Relaxed structures: GeSi3O8

The Si and Ge atoms of GeSi3O8 were arranged in different patterns on the sites that they share. All patterns used one cell of 24 atoms with 8 of these sites, and the atoms and the lattice relaxed.

GeSi3O8 (P321), relaxed in r2SCAN (our DFT code):
{"group": "P321", "cell": {"a": 5.053, "c": 17.443}, "sites": [["Ge", "2d", "1/3", "2/3", 0.721], ["O", "2d", "1/3", "2/3", 0.1227], ["O", "2d", "1/3", "2/3", 0.6228], ["O", "3e", 0, 0.4166, 0], ["O", "3f", 0, 0.4163, 0.5], ["O", "6g", 0.0133, 0.6255, 0.2458], ["Si", "2d", "1/3", "2/3", 0.0308], ["Si", "2d", "1/3", "2/3", 0.2146], ["Si", "2d", "1/3", "2/3", 0.5309]]}

GeSi3O8 (P312), P312 order with 50% unlike pairs, unstable to distortion according to a learned potential, relaxed in r2SCAN (our DFT code):
{"group": "P312", "cell": {"a": 5.053, "c": 17.443}, "sites": [["Ge", "2g", 0, 0, 0.1564], ["O", "1c", "1/3", "2/3", 0], ["O", "1d", "1/3", "2/3", 0.5], ["O", "2g", 0, 0, 0.2546], ["O", "6l", 0.0545, 0.3466, 0.1232], ["O", "6l", 0.083, 0.3333, 0.6227], ["Si", "2g", 0, 0, 0.3464], ["Si", "2h", "1/3", "2/3", 0.0919], ["Si", "2h", "1/3", "2/3", 0.4082]]}

GeSi3O8 (P312), P312 order with 38% unlike pairs, unstable to distortion according to a learned potential, relaxed in r2SCAN (our DFT code):
{"group": "P312", "cell": {"a": 5.054, "c": 17.444}, "sites": [["Ge", "2g", 0, 0, 0.4017], ["O", "1a", 0, 0, 0], ["O", "1b", 0, 0, 0.5], ["O", "2h", "1/3", "2/3", 0.2454], ["O", "6l", 0.0544, 0.3466, 0.3684], ["O", "6l", 0.0833, 0.3333, 0.8773], ["Si", "2g", 0, 0, 0.0918], ["Si", "2h", "1/3", "2/3", 0.1535], ["Si", "2h", "1/3", "2/3", 0.3373]]}

GeSi3O8 (P312), P312 order with 38% unlike pairs, unstable to distortion according to a learned potential, relaxed in PBEsol (GPAW):
{"group": "P312", "cell": {"a": 5.069, "c": 17.623}, "sites": [["Ge", "2g", 0, 0, 0.4014], ["O", "1a", 0, 0, 0], ["O", "1b", 0, 0, 0.5], ["O", "2h", "1/3", "2/3", 0.2453], ["O", "6l", 0.0459, 0.3474, 0.3683], ["O", "6l", 0.0748, 0.3333, 0.8773], ["Si", "2g", 0, 0, 0.0918], ["Si", "2h", "1/3", "2/3", 0.1535], ["Si", "2h", "1/3", "2/3", 0.3373]]}
